RuMo5Cu2 (P-6m2)

RuMo5Cu2 was modelled from RuCo5Cu2 (P-6m2; itself made from Co by substitution) by replacing Co by Mo.

We optimised the atoms and lattice with plane-wave PBEsol in Quantum ESPRESSO, keeping the symmetry. We then ran the hybrid HSE06 (VASP) on the result. For comparison we relaxed it with the machine-learned potential PET-OMat-S.

Computing times, on virtual CPUs of a shared AMD EPYC server
Method | k-points | One run
PBEsol (Quantum ESPRESSO) | 16×16×2 | 13 min on 8 CPUs
r2SCAN (VASP) | 16×16×2 | not given
HSE06 (VASP) | 14×14×2 | not given
PET-OMat-S | n/a | under 1 s on 1 CPU
One run is the wall time to compute the 8-atom cell from scratch, at fixed geometry with those k-points, plus any analysis of its bands, orbitals and charges, which differs between methods. HSE06 (VASP) takes its exact exchange from every second k-point along each axis.

A machine-learned potential finds that this structure, once disturbed, distorts and gains at least 200 meV per atom. HSE06 tends to make a metal's bands too wide and its moments too large, so a GGA is often nearer to measurement. The density of states is a broadened average over interpolated bands, and can be 20% or more from the value at the Fermi level itself.

Method | Formation energy (eV/atom) | Volume per atom (Å³) | Density of states at E_F (states/eV per atom)
PBEsol | 0.403 | 14.39 | 1.10
HSE06 | n/a | n/a | 0.68
PET-OMat-S | 0.390 | 14.88 | n/a

It has no band gap in PBEsol, and the states at the Fermi level are mainly Mo d and Ru d. It has none in HSE06 either.

At 0 K, PET-OMat-S finds it unstable, with imaginary vibration at the zone centre (down to 48i cm⁻¹). In PBEsol it is unstable against its elements.

The crystal is hexagonal (P-6m2). Its primitive cell in JSON:
{"lattice_angstrom": [[1.3447, 0.0, 2.329], [1.3447, 0.0, -2.329], [0.0, 18.3745, 0.0]], "species": ["Mo", "Mo", "Mo", "Mo", "Mo", "Cu", "Cu", "Ru"], "fractional": [[0.3333, 0.6667, 0.8668], [0.6667, 0.3333, 0.0], [0.3333, 0.6667, 0.1332], [0.6667, 0.3333, 0.2654], [0.6667, 0.3333, 0.7346], [0.3333, 0.6667, 0.3853], [0.3333, 0.6667, 0.6147], [0.6667, 0.3333, 0.5]]}